Orthorhombic MoRuCoSi3 from first principles

The starting structure is that of CoSi2 (Fm-3m), with 1/2 of the Co replaced by Ru and 1/4 of the Si replaced by Mo in one ordered arrangement.

Method
Structure relaxed by r2SCAN in the program VASP. Also run on that structure: the hybrid HSE06 (VASP). Relaxed separately: PBEsol (GPAW) and the machine-learned potential PET-OMat-S.

Computing times, on virtual CPUs of a shared AMD EPYC server
Method | k-points | One run
r2SCAN (VASP) | 9×9×6 | not given
r2SCAN (GPAW) | 9×9×6 | 3.7 min on 8 CPUs
PBEsol (GPAW) | 9×9×6 | 2.4 min on 4 CPUs
MS2 (VASP) | 9×9×6 | not given
M11-L (VASP) | 9×9×6 | not given
HSE06 (VASP) | 8×8×6 | not given
HSEsol (VASP) | 8×8×6 | not given
PET-OMat-S | n/a | under 1 s on 1 CPU
One run is the wall time to compute the 6-atom cell from scratch, at fixed geometry with those k-points, plus any analysis of its bands, orbitals and charges, which differs between methods. HSE06 (VASP) takes its exact exchange from every second k-point along each axis. HSEsol (VASP) takes its exact exchange from every second k-point along each axis.

The properties listed below are for a state with no moment on Co. HSE06 tends to make a metal's bands too wide and its moments too large, so a GGA is often nearer to measurement. The density of states is a broadened average over interpolated bands, and can be 20% or more from the value at the Fermi level itself.

Structure
data_MoRuCoSi3
_symmetry_space_group_name_H-M 'Pmm2'
_symmetry_Int_Tables_number 25
_cell_length_a 3.853
_cell_length_b 3.957
_cell_length_c 5.717
_cell_angle_alpha 90
_cell_angle_beta 90
_cell_angle_gamma 90
loop_
_atom_site_label
_atom_site_fract_x
_atom_site_fract_y
_atom_site_fract_z
Si1 0.5 0 0.7627
Si2 0 0.5 0.2253
Si3 0 0.5 0.7689
Co1 0 0 0.0014
Mo1 0.5 0 0.2448
Ru1 0.5 0.5 0.497

Properties
Method | Formation energy (eV/atom) | Volume per atom (Å³) | Bulk modulus (GPa) | Density of states at E_F (states/eV per atom)
r2SCAN | −0.280 | 14.53 | n/a | 0.45
HSE06 | n/a | n/a | n/a | 0.30
PBEsol | −0.346 | 14.43 | n/a | 0.47
PET-OMat-S | −0.280 | 14.76 | 176 | n/a

It has no band gap in r2SCAN. It has none in HSE06 or HSEsol either.

Stability
At 0 K, PET-OMat-S finds no imaginary vibration in a supercell of 48 atoms.